Crystal record: Ta2NbC3 (P-62m)

Ta2NbC3 was derived from Ta2NbN3 (P-62m; itself made from TaN by substitution) by replacing N by C.

We optimised the atoms and lattice with plane-wave PBEsol in Quantum ESPRESSO, keeping the symmetry. For comparison we relaxed it with the machine-learned potential PET-OMat-S.

Computing times, on virtual CPUs of a shared server
Method | k-points | One run
PBEsol (Quantum ESPRESSO) | 9×9×14 | 92 s on 4 CPUs
r2SCAN+rVV10 (VASP) | 9×9×14 | not given
PET-OMat-S | n/a | under 1 s on 1 CPU
One run is the wall time to compute the 6-atom cell from scratch, at fixed geometry with those k-points, plus any analysis of its bands, orbitals and charges, which differs between methods.

The density of states is a broadened average over interpolated bands, and can be 20% or more from the value at the Fermi level itself. The formation energy's elemental references include diamond-cubic C.

The crystal is hexagonal (P-62m). Its primitive cell in JSON:
{"lattice_angstrom": [[5.2368, 0.0, 0.0], [-2.6184, 4.5352, 0.0], [0.0, 0.0, 2.859]], "species": ["C", "C", "C", "Nb", "Ta", "Ta"], "fractional": [[0.0, 0.3353, 0.0], [0.3353, 0.0, 0.0], [0.6647, 0.6647, 0.0], [0.0, 0.0, 0.5], [0.6667, 0.3333, 0.5], [0.3333, 0.6667, 0.5]]}

Formation energy (eV/atom): PBEsol gives −0.239, PET-OMat-S gives −0.202
Volume per atom (Å³): PBEsol gives 11.32, PET-OMat-S gives 11.65
Bulk modulus (GPa): PET-OMat-S gives 272
Density of states within 0.4 eV of E_F (states/eV per atom): PBEsol gives 0.74

It has no band gap in PBEsol, and the states at the Fermi level are mainly Ta d and Nb d.

At 0 K, PET-OMat-S finds no imaginary vibration in a supercell of 48 atoms.